Relaxed structures: HgTcF6

Shear strain was applied to HgTcF6 between [001] and [010]. The strain is the decrease of the right angle between them, in hundredths of a radian. Indices refer to the conventional cell of the ordered crystal (C2/m). Only the atoms relaxed in the strained cells.

HgTcF6 (C2/m), +1.12% shear strain between [001] and [010], relaxed in r2SCAN+D3(BJ) (VASP) (doubtful: two programs disagree under rev-vdW-DF2):
{"group": "P-1", "cell": {"a": 4.767, "b": 4.778, "c": 5.48, "alpha": 97.71, "beta": 96.67, "gamma": 109.41}, "sites": [["F", "2i", 0.1529, 0.475, 0.2607], ["F", "2i", 0.243, 0.2361, 0.6648], ["F", "2i", 0.4791, 0.1578, 0.2523], ["Hg", "1a", 0, 0, 0], ["Tc", "1h", 0.5, 0.5, 0.5]]}

HgTcF6 (C2/m), +1.12% shear strain between [001] and [010], relaxed in rev-vdW-DF2 (VASP) (doubtful: two programs disagree under rev-vdW-DF2):
{"group": "P-1", "cell": {"a": 4.848, "b": 4.859, "c": 5.696, "alpha": 97.55, "beta": 96.5, "gamma": 109.61}, "sites": [["F", "2i", 0.1699, 0.4907, 0.2753], ["F", "2i", 0.2369, 0.232, 0.6505], ["F", "2i", 0.4921, 0.1729, 0.2672], ["Hg", "1a", 0, 0, 0], ["Tc", "1h", 0.5, 0.5, 0.5]]}

HgTcF6 (C2/m), +2.25% shear strain between [001] and [010], relaxed in r2SCAN+D3(BJ) (VASP) (doubtful: two programs disagree under rev-vdW-DF2):
{"group": "P-1", "cell": {"a": 4.762, "b": 4.783, "c": 5.481, "alpha": 98.24, "beta": 96.15, "gamma": 109.42}, "sites": [["F", "2i", 0.1535, 0.4775, 0.265], ["F", "2i", 0.2435, 0.2311, 0.6615], ["F", "2i", 0.4798, 0.161, 0.2464], ["Hg", "1a", 0, 0, 0], ["Tc", "1h", 0.5, 0.5, 0.5]]}

HgTcF6 (C2/m), +2.25% shear strain between [001] and [010], relaxed in rev-vdW-DF2 (VASP) (doubtful: two programs disagree under rev-vdW-DF2):
{"group": "P-1", "cell": {"a": 4.843, "b": 4.865, "c": 5.697, "alpha": 98.07, "beta": 95.98, "gamma": 109.62}, "sites": [["F", "2i", 0.1704, 0.4906, 0.2772], ["F", "2i", 0.2367, 0.2314, 0.6499], ["F", "2i", 0.4927, 0.1729, 0.2648], ["Hg", "1a", 0, 0, 0], ["Tc", "1h", 0.5, 0.5, 0.5]]}

HgTcF6 (C2/m), +3.38% shear strain between [001] and [010], relaxed in r2SCAN+D3(BJ) (VASP) (doubtful: two programs disagree under rev-vdW-DF2):
{"group": "P-1", "cell": {"a": 4.757, "b": 4.789, "c": 5.481, "alpha": 98.76, "beta": 95.62, "gamma": 109.42}, "sites": [["F", "2i", 0.1509, 0.4769, 0.2709], ["F", "2i", 0.2486, 0.2245, 0.6597], ["F", "2i", 0.482, 0.1659, 0.2396], ["Hg", "1a", 0, 0, 0], ["Tc", "1h", 0.5, 0.5, 0.5]]}

HgTcF6 (C2/m), +3.38% shear strain between [001] and [010], relaxed in rev-vdW-DF2 (VASP) (doubtful: two programs disagree under rev-vdW-DF2):
{"group": "P-1", "cell": {"a": 4.837, "b": 4.87, "c": 5.697, "alpha": 98.59, "beta": 95.45, "gamma": 109.62}, "sites": [["F", "2i", 0.16, 0.4891, 0.2924], ["F", "2i", 0.2537, 0.2112, 0.6448], ["F", "2i", 0.4987, 0.1904, 0.2476], ["Hg", "1a", 0, 0, 0], ["Tc", "1h", 0.5, 0.5, 0.5]]}
